Relaxed structures: WMoS2Se2

In WMoS2Se2, every W atom was replaced by Ti, Nb or Ta. Each began in the structure of WMoS2Se2, and the atoms and the lattice relaxed within its symmetry.

TiMoS2Se2 (P3m1), relaxed in PBE+D3(BJ) (GPAW):
{"group": "P3m1", "cell": {"a": 3.286, "c": 12.168}, "sites": [["Mo", "1b", "1/3", "2/3", 0.2545], ["S", "1b", "1/3", "2/3", 0.8774], ["S", "1c", "2/3", "1/3", 0.3776], ["Se", "1b", "1/3", "2/3", 0.6172], ["Se", "1c", "2/3", "1/3", 0.1159], ["Ti", "1c", "2/3", "1/3", 0.7574]]}

TiMoS2Se2 (P3m1), held on the lattice of WMoS2Se2, relaxed in PBE+D3(BJ) (GPAW):
{"group": "P3m1", "cell": {"a": 3.213, "c": 12.397}, "sites": [["Mo", "1b", "1/3", "2/3", 0.254], ["S", "1b", "1/3", "2/3", 0.8775], ["S", "1c", "2/3", "1/3", 0.3771], ["Se", "1b", "1/3", "2/3", 0.6178], ["Se", "1c", "2/3", "1/3", 0.1159], ["Ti", "1c", "2/3", "1/3", 0.7578]]}
